Relaxed structures: NiO

In NiO, one Ni atom in 16 was replaced by Fe, In or Sb. All runs used one cell of 32 atoms, in which the atoms and the lattice relaxed.

Fe substituting for Ni in NiO (Fm-3m), 1 in 16, spin-polarized, not the ground state, relaxed in PBEsol (VASP):
{"group": "Im-3m", "cell": {"a": 8.251}, "sites": [["Fe", "2a", 0, 0, 0], ["Ni", "6b", 0, 0, 0.5], ["Ni", "24h", 0, 0.2506, 0.2506], ["O", "8c", 0.25, 0.25, 0.25], ["O", "12d", 0, 0.25, 0.5], ["O", "12e", 0, 0, 0.2518]]}

In substituting for Ni in NiO (Fm-3m), 1 in 16, spin-polarized, not the ground state, relaxed in PBEsol (VASP):
{"group": "Im-3m", "cell": {"a": 8.335}, "sites": [["In", "2a", 0, 0, 0], ["Ni", "6b", 0, 0, 0.5], ["Ni", "24h", 0, 0.2548, 0.2548], ["O", "8c", 0.25, 0.25, 0.25], ["O", "12d", 0, 0.25, 0.5], ["O", "12e", 0, 0, 0.2578]]}

Sb substituting for Ni in NiO (Fm-3m), 1 in 16, spin-polarized, not the ground state, relaxed in PBEsol (VASP):
{"group": "Im-3m", "cell": {"a": 8.386}, "sites": [["Ni", "6b", 0, 0, 0.5], ["Ni", "24h", 0, 0.2568, 0.2568], ["O", "8c", 0.25, 0.25, 0.25], ["O", "12d", 0, 0.25, 0.5], ["O", "12e", 0, 0, 0.2457], ["Sb", "2a", 0, 0, 0]]}
